Relaxed structures: PtNiSi2

Films of PtNiSi2 with (010) faces were cut to different thicknesses. Each has the bulk's composition, and bare surfaces. Indices refer to the conventional cell of the ordered crystal (Pmc21). The in-plane lattice was held at the bulk's, and all atoms relaxed.

The (010) surface of PtNiSi2 (Pmc21), 5.8 Å film, relaxed in PBEsol:
8
Lattice="5.3454 0 0 0 3.4487 0 0 0 17.9763" pbc="T T F"
Pt 2.5 0 6.735
Si 0.987 1.724 7.146
Si 4.447 0 8.036
Ni 2.757 1.724 8.743
Ni 0.084 1.724 9.233
Si 1.774 0 9.941
Si 3.66 1.724 10.83
Pt 5.173 0 11.241

The (010) surface of PtNiSi2 (Pmc21), 17.3 Å film, relaxed in PBEsol:
24
Lattice="5.3454 0 0 0 3.4487 0 0 0 29.5372" pbc="T T F"
Pt 2.449 0 6.758
Si 0.906 1.724 7.142
Si 4.434 0 8.014
Ni 2.733 1.724 8.711
Ni 0.038 1.724 9.288
Si 1.697 0 9.792
Si 3.636 1.724 10.783
Pt 0.023 0 11.489
Pt 2.698 0 12.269
Si 0.968 1.724 12.968
Si 4.407 0 13.933
Ni 2.737 1.724 14.456
Ni 0.064 1.724 15.081
Si 1.734 0 15.605
Si 3.64 1.724 16.57
Pt 0.025 0 17.268
Pt 2.696 0 18.048
Si 0.964 1.724 18.754
Si 4.37 0 19.745
Ni 2.711 1.724 20.25
Ni 0.061 1.724 20.827
Si 1.761 0 21.523
Si 3.579 1.724 22.396
Pt 5.121 0 22.78
